Relaxed structures: BaZnIn3

In BaZnIn3, every In atom was replaced by Al, Ga, Ag or Cd. Each began in the structure of BaZnIn3, and the atoms and the lattice relaxed within its symmetry.

BaZnIn3 (I4mm), relaxed in LDA (VASP):
{"group": "I4mm", "cell": {"a": 4.669, "c": 11.675}, "sites": [["Ba", "2a", 0, 0, 0.9993], ["In", "2a", 0, 0, 0.3906], ["In", "4b", 0, 0.5, 0.238], ["Zn", "2a", 0, 0, 0.6148]]}

BaZnIn3 (I4mm), relaxed in MS1 (VASP):
{"group": "I4mm", "cell": {"a": 4.782, "c": 11.938}, "sites": [["Ba", "2a", 0, 0, 0.9993], ["In", "2a", 0, 0, 0.3894], ["In", "4b", 0, 0.5, 0.2384], ["Zn", "2a", 0, 0, 0.6151]]}

BaZnIn3 (I4mm), relaxed in HISS (our DFT code):
{"group": "I4mm", "cell": {"a": 4.737, "c": 12.172}, "sites": [["Ba", "2a", 0, 0, 0.0008], ["In", "2a", 0, 0, 0.3895], ["In", "4b", 0, 0.5, 0.2396], ["Zn", "2a", 0, 0, 0.6111]]}

BaZnIn3 (I4mm), relaxed in vdW-DF2 (SIESTA):
{"group": "I4mm", "cell": {"a": 5.13, "c": 12.299}, "sites": [["Ba", "2a", 0, 0, 0.9967], ["In", "2a", 0, 0, 0.3916], ["In", "4b", 0, 0.5, 0.2373], ["Zn", "2a", 0, 0, 0.6177]]}

BaZnAl3 (I4mm), relaxed in HISS (our DFT code):
{"group": "I4mm", "cell": {"a": 4.406, "c": 11.666}, "sites": [["Al", "2a", 0, 0, 0.3823], ["Al", "4b", 0, 0.5, 0.2448], ["Ba", "2a", 0, 0, 0.9964], ["Zn", "2a", 0, 0, 0.6123]]}

BaZnGa3 (I4mm), relaxed in PBEsol (our DFT code):
{"group": "I4mm", "cell": {"a": 4.446, "c": 10.832}, "sites": [["Ba", "2a", 0, 0, 0.9966], ["Ga", "2a", 0, 0, 0.3792], ["Ga", "4b", 0, 0.5, 0.2436], ["Zn", "2a", 0, 0, 0.6177]]}

BaZnGa3 (I4mm), relaxed in LDA (VASP):
{"group": "I4mm", "cell": {"a": 4.396, "c": 10.679}, "sites": [["Ba", "2a", 0, 0, 0.9965], ["Ga", "2a", 0, 0, 0.3792], ["Ga", "4b", 0, 0.5, 0.2434], ["Zn", "2a", 0, 0, 0.6181]]}

BaZnGa3 (I4mm), relaxed in r2SCAN+SOC (our DFT code):
{"group": "I4mm", "cell": {"a": 4.481, "c": 11.0}, "sites": [["Ba", "2a", 0, 0, 0.9972], ["Ga", "2a", 0, 0, 0.3778], ["Ga", "4b", 0, 0.5, 0.2438], ["Zn", "2a", 0, 0, 0.6181]]}

BaZnGa3 (I4mm), relaxed in HSE06 (our DFT code):
{"group": "I4mm", "cell": {"a": 4.471, "c": 11.231}, "sites": [["Ba", "2a", 0, 0, 0.9978], ["Ga", "2a", 0, 0, 0.3793], ["Ga", "4b", 0, 0.5, 0.2447], ["Zn", "2a", 0, 0, 0.6141]]}

BaZnGa3 (I4mm), relaxed in HISS (our DFT code):
{"group": "I4mm", "cell": {"a": 4.437, "c": 11.231}, "sites": [["Ba", "2a", 0, 0, 0.9979], ["Ga", "2a", 0, 0, 0.3793], ["Ga", "4b", 0, 0.5, 0.2449], ["Zn", "2a", 0, 0, 0.6135]]}

BaZnAg3 (I4mm), relaxed in PBEsol (our DFT code):
{"group": "I4mm", "cell": {"a": 4.674, "c": 10.52}, "sites": [["Ag", "2a", 0, 0, 0.3817], ["Ag", "4b", 0, 0.5, 0.2391], ["Ba", "2a", 0, 0, 0.9937], ["Zn", "2a", 0, 0, 0.627]]}

BaZnAg3 (I4mm), relaxed in LDA (VASP):
{"group": "I4mm", "cell": {"a": 4.606, "c": 10.385}, "sites": [["Ag", "2a", 0, 0, 0.3818], ["Ag", "4b", 0, 0.5, 0.2393], ["Ba", "2a", 0, 0, 0.9935], ["Zn", "2a", 0, 0, 0.6269]]}

BaZnAg3 (I4mm), relaxed in r2SCAN+SOC (our DFT code):
{"group": "I4mm", "cell": {"a": 4.762, "c": 10.544}, "sites": [["Ag", "2a", 0, 0, 0.3809], ["Ag", "4b", 0, 0.5, 0.2384], ["Ba", "2a", 0, 0, 0.9939], ["Zn", "2a", 0, 0, 0.6291]]}

BaZnAg3 (I4mm), relaxed in HSE06 (our DFT code):
{"group": "I4mm", "cell": {"a": 4.865, "c": 10.521}, "sites": [["Ag", "2a", 0, 0, 0.379], ["Ag", "4b", 0, 0.5, 0.2385], ["Ba", "2a", 0, 0, 0.994], ["Zn", "2a", 0, 0, 0.6308]]}

BaZnAg3 (I4mm), relaxed in HISS (our DFT code):
{"group": "I4mm", "cell": {"a": 4.872, "c": 10.503}, "sites": [["Ag", "2a", 0, 0, 0.3787], ["Ag", "4b", 0, 0.5, 0.2383], ["Ba", "2a", 0, 0, 0.9939], ["Zn", "2a", 0, 0, 0.6315]]}

BaZnCd3 (I4mm), relaxed in PBEsol (our DFT code):
{"group": "I4mm", "cell": {"a": 4.623, "c": 11.965}, "sites": [["Ba", "2a", 0, 0, 0.9999], ["Cd", "2a", 0, 0, 0.3868], ["Cd", "4b", 0, 0.5, 0.2398], ["Zn", "2a", 0, 0, 0.6144]]}

BaZnCd3 (I4mm), relaxed in LDA (VASP):
{"group": "I4mm", "cell": {"a": 4.557, "c": 11.82}, "sites": [["Ba", "2a", 0, 0, 0.9998], ["Cd", "2a", 0, 0, 0.3869], ["Cd", "4b", 0, 0.5, 0.2398], ["Zn", "2a", 0, 0, 0.6145]]}

BaZnCd3 (I4mm), relaxed in MS1 (VASP):
{"group": "I4mm", "cell": {"a": 4.733, "c": 11.94}, "sites": [["Ba", "2a", 0, 0, 0.9983], ["Cd", "2a", 0, 0, 0.385], ["Cd", "4b", 0, 0.5, 0.2395], ["Zn", "2a", 0, 0, 0.6183]]}

BaZnCd3 (I4mm), relaxed in r2SCAN+SOC (our DFT code):
{"group": "I4mm", "cell": {"a": 4.695, "c": 12.077}, "sites": [["Ba", "2a", 0, 0, 0.9996], ["Cd", "2a", 0, 0, 0.3859], ["Cd", "4b", 0, 0.5, 0.2397], ["Zn", "2a", 0, 0, 0.6158]]}

BaZnCd3 (I4mm), relaxed in HSE06 (our DFT code):
{"group": "I4mm", "cell": {"a": 4.702, "c": 12.438}, "sites": [["Ba", "2a", 0, 0, 0.0004], ["Cd", "2a", 0, 0, 0.3867], ["Cd", "4b", 0, 0.5, 0.2408], ["Zn", "2a", 0, 0, 0.612]]}

BaZnCd3 (I4mm), relaxed in HISS (our DFT code):
{"group": "I4mm", "cell": {"a": 4.693, "c": 12.4}, "sites": [["Ba", "2a", 0, 0, 0.0004], ["Cd", "2a", 0, 0, 0.3864], ["Cd", "4b", 0, 0.5, 0.2408], ["Zn", "2a", 0, 0, 0.6123]]}

BaZnCd3 (I4mm), relaxed in vdW-DF2 (SIESTA):
{"group": "I4mm", "cell": {"a": 4.742, "c": 12.613}, "sites": [["Ba", "2a", 0, 0, 0.9999], ["Cd", "2a", 0, 0, 0.3897], ["Cd", "4b", 0, 0.5, 0.2398], ["Zn", "2a", 0, 0, 0.6115]]}

BaZnCd3 (I4mm), held on the lattice of BaZnIn3, relaxed in r2SCAN (our DFT code):
{"group": "I4mm", "cell": {"a": 4.778, "c": 12.016}, "sites": [["Ba", "2a", 0, 0, 0.9991], ["Cd", "2a", 0, 0, 0.385], ["Cd", "4b", 0, 0.5, 0.2396], ["Zn", "2a", 0, 0, 0.6175]]}

BaZnCd3 (I4mm), held on the lattice of BaZnIn3, relaxed in PBEsol (our DFT code):
{"group": "I4mm", "cell": {"a": 4.723, "c": 11.862}, "sites": [["Ba", "2a", 0, 0, 0.9992], ["Cd", "2a", 0, 0, 0.3857], ["Cd", "4b", 0, 0.5, 0.2397], ["Zn", "2a", 0, 0, 0.6163]]}

BaZnCd3 (I4mm), held on the lattice of BaZnIn3, relaxed in LDA (VASP):
{"group": "I4mm", "cell": {"a": 4.669, "c": 11.676}, "sites": [["Ba", "2a", 0, 0, 0.9991], ["Cd", "2a", 0, 0, 0.3855], ["Cd", "4b", 0, 0.5, 0.2397], ["Zn", "2a", 0, 0, 0.6169]]}

BaZnCd3 (I4mm), held on the lattice of BaZnIn3, relaxed in r2SCAN+SOC (our DFT code):
{"group": "I4mm", "cell": {"a": 4.781, "c": 11.987}, "sites": [["Ba", "2a", 0, 0, 0.999], ["Cd", "2a", 0, 0, 0.3848], ["Cd", "4b", 0, 0.5, 0.2396], ["Zn", "2a", 0, 0, 0.6177]]}

BaZnCd3 (I4mm), held on the lattice of BaZnIn3, relaxed in HSE06 (our DFT code):
{"group": "I4mm", "cell": {"a": 4.765, "c": 12.192}, "sites": [["Ba", "2a", 0, 0, 0.9997], ["Cd", "2a", 0, 0, 0.3856], ["Cd", "4b", 0, 0.5, 0.2406], ["Zn", "2a", 0, 0, 0.6141]]}

BaZnCd3 (I4mm), held on the lattice of BaZnIn3, relaxed in HISS (our DFT code):
{"group": "I4mm", "cell": {"a": 4.737, "c": 12.172}, "sites": [["Ba", "2a", 0, 0, 0.9998], ["Cd", "2a", 0, 0, 0.3855], ["Cd", "4b", 0, 0.5, 0.2406], ["Zn", "2a", 0, 0, 0.6141]]}
